Crystal record: Ti3Nb2V2 (C2/m)

Ti3Nb2V2 was built from Ti3Nb2Mo2 (C2/m) by replacing Mo by V.

The geometry is from r2SCAN (our DFT code, 500 eV cutoff) under symmetry constraints. Values from the hybrid HSE06 (our DFT code), PBEsol (our DFT code) and the machine-learned potential MACE-MPA-0 follow a separate relaxation.

Computing times, on virtual CPUs of a shared AMD EPYC server
Method | k-points | One run
r2SCAN (our DFT code) | 13×13×6 | 2 min on 1 CPU
r2SCAN (VASP) | 13×13×6 | not given
PBEsol (our DFT code) | 13×13×6 | 71 s on 1 CPU
r2SCAN-L (VASP) | 13×13×6 | not given
r2SCAN (our DFT code, second run) | 13×13×6 | 88 s on 1 CPU
HSE06 (our DFT code) | 11×11×5 | 56 s on 8 CPUs
MACE-MPA-0 | n/a | under 1 s on 1 CPU
One run is the wall time to compute the 7-atom cell from scratch, at fixed geometry with those k-points, plus any analysis of its bands, orbitals and charges, which differs between methods.

HSE06 tends to make a metal's bands too wide and its moments too large, so a GGA is often nearer to measurement. The density of states is a broadened average over interpolated bands, and can be 20% or more from the value at the Fermi level itself.

The crystal is monoclinic, C2/m (No. 12), with a = 9.979 Å, b = 3.221 Å, c = 7.224 Å, β = 101.2°. Its sites are Ti 2a (0, 0, 0), 4i (0.426, 0, 0.285); Nb 4i (0.151, 0, 0.412); V 4i (0.724, 0, 0.118).

Property | r2SCAN | HSE06 | PBEsol | MACE-MPA-0
Formation energy (eV/atom) | 0.066 | 0.074 | 0.057 | 0.044
Volume per atom (Å³) | 16.27 | 16.20 | 15.75 | 16.36
Bulk modulus (GPa) | n/a | n/a | 148 | 117
Density of states at E_F (states/eV per atom) | 1.40 | 0.80 | 1.53 | n/a
Shear modulus (GPa) | n/a | n/a | 30 | 19
Debye temperature from elasticity (K) | n/a | n/a | 289 | 231
Highest phonon at Γ (cm⁻¹) | n/a | n/a | 249 | 222

It has no band gap in r2SCAN, and the states at the Fermi level are mainly Ti d and V d. It has none in HSE06 either.

At 0 K, PBEsol finds no imaginary vibration at the zone centre. In r2SCAN it is unstable against its elements.